Computed properties of BeCuSn2As4 (I-4)

BeCuSn2As4 was derived from BeZnSn2As4 (I-4) by replacing Zn by Cu.

We optimised the atoms and lattice with plane-wave r2SCAN in VASP, keeping the symmetry. For comparison we relaxed it with PBEsol (ABINIT) and the machine-learned potential PET-MAD-S 1.6.

Computing times, on virtual CPUs of a shared Intel Xeon server
Method | k-points | One run
r2SCAN (VASP) | 10×10×10 | not given
r2SCAN (GPAW) | 10×10×10 | 8.5 min on 8 CPUs
PBEsol (ABINIT) | 10×10×10 | not given
MS-PBEl (VASP) | 10×10×10 | not given
PET-MAD-S 1.6 | n/a | under 1 s on 1 CPU
One run is the wall time to compute the 8-atom cell from scratch, at fixed geometry with those k-points, plus any analysis of its bands, orbitals and charges, which differs between methods.

The density of states is a broadened average over interpolated bands, and can be 20% or more from the value at the Fermi level itself.

The crystal is tetragonal (I-4). Its primitive cell in POSCAR format:
BeCuSn2As4
1.0
-2.8201 2.8201 5.7877
2.8201 -2.8201 5.7877
2.8201 2.8201 -5.7877
Be Cu As Sn
1 1 4 2
Direct
0 0 0
0.25 0.75 0.5
0.9198 0.3657 0.0416
0.6343 0.6759 0.5541
0.3241 0.8782 0.9584
0.1218 0.0802 0.4459
0.5 0.5 0
0.75 0.25 0.5

At 0 K, PET-MAD-S 1.6 finds no imaginary vibration in a supercell of 64 atoms.

Formation energy (eV/atom): r2SCAN gives −0.130, PBEsol gives −0.054, PET-MAD-S 1.6 gives −0.125
Volume per atom (Å³): r2SCAN gives 23.01, PBEsol gives 22.67, PET-MAD-S 1.6 gives 23.03
Bulk modulus (GPa): PET-MAD-S 1.6 gives 65
Density of states at E_F (states/eV per atom): r2SCAN gives 0.37, PBEsol gives 0.37

It has no band gap in r2SCAN, and the states at the Fermi level are mainly As p and Cu d.